Relaxed structures: Pd3AgZn

Films of Pd3AgZn with (001) faces were cut to different thicknesses. Each has the bulk's composition, and bare surfaces. Indices refer to the conventional cell of the ordered crystal (C2/m). The in-plane lattice was held at the bulk's, and all atoms relaxed.

The (001) surface of Pd3AgZn (C2/m), 7.0 Å film, relaxed in r2SCAN:
10
Lattice="2.8888 0 0 -1.4444 7.4089 0 0 0 19.407" pbc="T T F"
Ag 1.444 1.263 6.573
Pd 1.444 4.163 7.402
Pd 1.444 6.854 8.198
Pd 0 2.217 8.689
Zn 0 5.004 9.327
Zn 1.444 0.565 10.08
Pd 1.444 3.353 10.718
Pd 1.444 6.125 11.209
Pd 0 1.406 12.005
Ag 0 4.307 12.834

The (001) surface of Pd3AgZn (C2/m), 7.0 Å film, relaxed in PBEsol:
10
Lattice="2.8434 0 0 -1.4217 7.3157 0 0 0 19.407" pbc="T T F"
Ag 1.422 1.293 6.56
Pd 1.422 4.131 7.385
Pd 1.422 6.785 8.154
Pd 0 2.209 8.681
Zn 0 4.956 9.333
Zn 1.422 0.544 10.074
Pd 1.422 3.291 10.726
Pd 1.422 6.03 11.253
Pd 0 1.369 12.022
Ag 0 4.207 12.847

The (001) surface of Pd3AgZn (C2/m), 14.1 Å film, relaxed in r2SCAN:
20
Lattice="2.8888 0 0 -1.4444 7.4089 0 0 0 26.4531" pbc="T T F"
Ag 1.444 1.234 6.611
Pd 1.444 4.125 7.407
Pd 1.444 6.824 8.235
Pd 0 2.188 8.728
Zn 0 4.967 9.327
Zn 1.444 0.55 10.111
Pd 1.444 3.345 10.737
Pd 1.444 6.097 11.221
Pd 0 1.418 12.093
Ag 0 4.222 12.919
Ag 0 6.917 13.534
Pd 1.444 2.313 14.36
Pd 1.444 5.042 15.232
Pd 0 0.385 15.716
Zn 0 3.181 16.343
Zn 0 6.173 17.126
Pd 1.444 1.542 17.725
Pd 1.444 4.316 18.218
Pd 1.444 7.014 19.046
Ag 0 2.497 19.842

The (001) surface of Pd3AgZn (C2/m), 14.1 Å film, relaxed in PBEsol:
20
Lattice="2.8434 0 0 -1.4217 7.3157 0 0 0 26.4531" pbc="T T F"
Ag 1.422 1.271 6.59
Pd 1.422 4.118 7.367
Pd 1.422 6.777 8.196
Pd 0 2.211 8.7
Zn 0 4.93 9.317
Zn 1.422 0.566 10.096
Pd 1.422 3.3 10.739
Pd 1.422 6.028 11.231
Pd 0 1.403 12.105
Ag 0 4.172 12.912
Ag 0 6.828 13.541
Pd 1.422 2.281 14.348
Pd 1.422 4.972 15.222
Pd 0 0.383 15.714
Zn 0 3.118 16.357
Zn 0 6.069 17.136
Pd 1.422 1.473 17.753
Pd 1.422 4.222 18.257
Pd 1.422 6.882 19.086
Ag 0 2.413 19.864

The (001) surface of Pd3AgZn (C2/m), 21.1 Å film, relaxed in r2SCAN:
30
Lattice="2.8888 0 0 -1.4444 7.4089 0 0 0 33.4992" pbc="T T F"
Ag 1.444 1.207 6.626
Pd 1.444 4.099 7.422
Pd 1.444 6.796 8.252
Pd 0 2.162 8.743
Zn 0 4.938 9.343
Zn 1.444 0.523 10.125
Pd 1.444 3.317 10.756
Pd 1.444 6.069 11.238
Pd 0 1.385 12.107
Ag 0 4.199 12.939
Ag 0 6.889 13.559
Pd 1.444 2.282 14.365
Pd 1.444 5.013 15.264
Pd 0 0.36 15.748
Zn 0 3.142 16.345
Zn 0 6.158 17.154
Pd 1.444 1.531 17.751
Pd 1.444 4.287 18.235
Pd 1.444 7.019 19.134
Ag 0 2.412 19.941
Ag 0 5.102 20.56
Pd 1.444 0.506 21.392
Pd 1.444 3.232 22.261
Pd 1.444 5.983 22.743
Zn 0 1.369 23.374
Zn 0 4.362 24.156
Pd 0 7.138 24.756
Pd 1.444 2.504 25.247
Pd 1.444 5.202 26.077
Ag 0 0.685 26.873

The (001) surface of Pd3AgZn (C2/m), 21.1 Å film, relaxed in PBEsol:
30
Lattice="2.8434 0 0 -1.4217 7.3157 0 0 0 33.4992" pbc="T T F"
Ag 1.422 1.263 6.595
Pd 1.422 4.121 7.371
Pd 1.422 6.774 8.205
Pd 0 2.212 8.702
Zn 0 4.925 9.325
Zn 1.422 0.566 10.101
Pd 1.422 3.295 10.749
Pd 1.422 6.025 11.238
Pd 0 1.394 12.11
Ag 0 4.171 12.922
Ag 0 6.823 13.555
Pd 1.422 2.273 14.342
Pd 1.422 4.968 15.241
Pd 0 0.382 15.734
Zn 0 3.105 16.347
Zn 0 6.078 17.152
Pd 1.422 1.486 17.765
Pd 1.422 4.216 18.258
Pd 1.422 6.91 19.157
Ag 0 2.361 19.944
Ag 0 5.012 20.578
Pd 1.422 0.474 21.389
Pd 1.422 3.159 22.261
Pd 1.422 5.888 22.75
Zn 0 1.301 23.399
Zn 0 4.259 24.174
Pd 0 6.971 24.797
Pd 1.422 2.409 25.294
Pd 1.422 5.063 26.129
Ag 0 0.604 26.904
